Relaxed structures: CdZn3Se3Te

In CdZn3Se3Te, a fraction x of the Se atoms was replaced by S. Every composition used one cell of 16 atoms with 6 of these sites, and the atoms and the lattice relaxed.

CdZn3SeS2Te (Pmm2), relaxed in PBE (VASP):
{"group": "Pmm2", "cell": {"a": 4.099, "b": 4.123, "c": 11.678}, "sites": [["Cd", "1d", 0.5, 0.5, 0.7488], ["S", "1c", 0.5, 0, 0.1209], ["S", "1c", 0.5, 0, 0.6172], ["Se", "1b", 0, 0.5, 0.8933], ["Te", "1b", 0, 0.5, 0.3695], ["Zn", "1a", 0, 0, 0.0124], ["Zn", "1a", 0, 0, 0.5086], ["Zn", "1d", 0.5, 0.5, 0.2292]]}

CdZn3S3Te (Pmm2), relaxed in PBE (VASP):
{"group": "Pmm2", "cell": {"a": 4.066, "b": 4.067, "c": 11.509}, "sites": [["Cd", "1d", 0.5, 0.5, 0.7587], ["S", "1b", 0, 0.5, 0.8937], ["S", "1c", 0.5, 0, 0.114], ["S", "1c", 0.5, 0, 0.6233], ["Te", "1b", 0, 0.5, 0.369], ["Zn", "1a", 0, 0, 0.0032], ["Zn", "1a", 0, 0, 0.5123], ["Zn", "1d", 0.5, 0.5, 0.2256]]}
